Relaxed structures: TiTaRu2

Films of TiTaRu2 with (110) faces were cut to different thicknesses. Each has the bulk's composition, and bare surfaces. The in-plane lattice was held at the bulk's, and all atoms relaxed.

The (110) surface of TiTaRu2 (P4/mmm), 4.3 Å film, relaxed in PBEsol (VASP):
8
Lattice="6.2546 0 0 0 4.3457 0 0 0 15.1728" pbc="T T F"
Ta 0 0 6.502
Ti 3.127 0 6.523
Ru 1.564 2.173 6.648
Ru 4.69 2.173 6.648
Ru 1.564 0 8.525
Ru 4.69 0 8.525
Ti 3.127 2.173 8.65
Ta 0 2.173 8.671

The (110) surface of TiTaRu2 (P4/mmm), 6.5 Å film, relaxed in PBEsol (VASP):
12
Lattice="6.2546 0 0 0 4.3457 0 0 0 17.3457" pbc="T T F"
Ta 0 0 6.457
Ti 3.127 0 6.452
Ru 1.569 2.173 6.623
Ru 4.686 2.173 6.623
Ru 1.582 0 8.673
Ru 4.673 0 8.673
Ta 0 2.173 8.673
Ti 3.127 2.173 8.673
Ru 1.569 2.173 10.723
Ru 4.686 2.173 10.723
Ta 0 0 10.889
Ti 3.127 0 10.894

The (110) surface of TiTaRu2 (P4/mmm), 8.7 Å film, relaxed in PBEsol (VASP):
16
Lattice="6.2546 0 0 0 4.3457 0 0 0 19.5185" pbc="T T F"
Ta 0 0 6.422
Ti 3.127 0 6.414
Ru 1.57 2.173 6.631
Ru 4.685 2.173 6.631
Ta 0 2.173 8.63
Ti 3.127 2.173 8.626
Ru 1.583 0 8.656
Ru 4.672 0 8.656
Ta 0 0 10.888
Ti 3.127 0 10.893
Ru 1.583 2.173 10.863
Ru 4.672 2.173 10.863
Ru 1.57 0 12.888
Ru 4.685 0 12.888
Ta 0 2.173 13.096
Ti 3.127 2.173 13.104
